Relaxed structures: W2MoReSe8

In W2MoReSe8 at 4 GPa, every Re atom was replaced by Nb or Ta. Each began in the structure of W2MoReSe8, and the atoms and the lattice relaxed at 4 GPa within its symmetry.

W2MoReSe8 (P3m1), at 4 GPa, relaxed in PBE+D3(BJ) (GPAW):
{"group": "P3m1", "cell": {"a": 3.225, "c": 24.582}, "sites": [["Mo", "1a", 0, 0, 0.374], ["Re", "1c", "2/3", "1/3", 0.1255], ["Se", "1a", 0, 0, 0.057], ["Se", "1a", 0, 0, 0.1944], ["Se", "1a", 0, 0, 0.5555], ["Se", "1a", 0, 0, 0.6935], ["Se", "1c", "2/3", "1/3", 0.3055], ["Se", "1c", "2/3", "1/3", 0.4424], ["Se", "1c", "2/3", "1/3", 0.8068], ["Se", "1c", "2/3", "1/3", 0.9449], ["W", "1a", 0, 0, 0.8758], ["W", "1c", "2/3", "1/3", 0.6245]]}

W2MoNbSe8 (P3m1), at 4 GPa, relaxed in PBE+D3(BJ) (GPAW):
{"group": "P3m1", "cell": {"a": 3.267, "c": 24.465}, "sites": [["Mo", "1a", 0, 0, 0.3749], ["Nb", "1c", "2/3", "1/3", 0.1256], ["Se", "1a", 0, 0, 0.0552], ["Se", "1a", 0, 0, 0.1958], ["Se", "1a", 0, 0, 0.5559], ["Se", "1a", 0, 0, 0.693], ["Se", "1c", "2/3", "1/3", 0.3068], ["Se", "1c", "2/3", "1/3", 0.4429], ["Se", "1c", "2/3", "1/3", 0.8066], ["Se", "1c", "2/3", "1/3", 0.9437], ["W", "1a", 0, 0, 0.8752], ["W", "1c", "2/3", "1/3", 0.6245]]}

W2MoTaSe8 (P3m1), at 4 GPa, relaxed in PBE+D3(BJ) (GPAW):
{"group": "P3m1", "cell": {"a": 3.271, "c": 24.507}, "sites": [["Mo", "1a", 0, 0, 0.3754], ["Se", "1a", 0, 0, 0.0552], ["Se", "1a", 0, 0, 0.1958], ["Se", "1a", 0, 0, 0.5561], ["Se", "1a", 0, 0, 0.6929], ["Se", "1c", "2/3", "1/3", 0.3075], ["Se", "1c", "2/3", "1/3", 0.4432], ["Se", "1c", "2/3", "1/3", 0.8062], ["Se", "1c", "2/3", "1/3", 0.943], ["Ta", "1c", "2/3", "1/3", 0.1255], ["W", "1a", 0, 0, 0.8746], ["W", "1c", "2/3", "1/3", 0.6245]]}
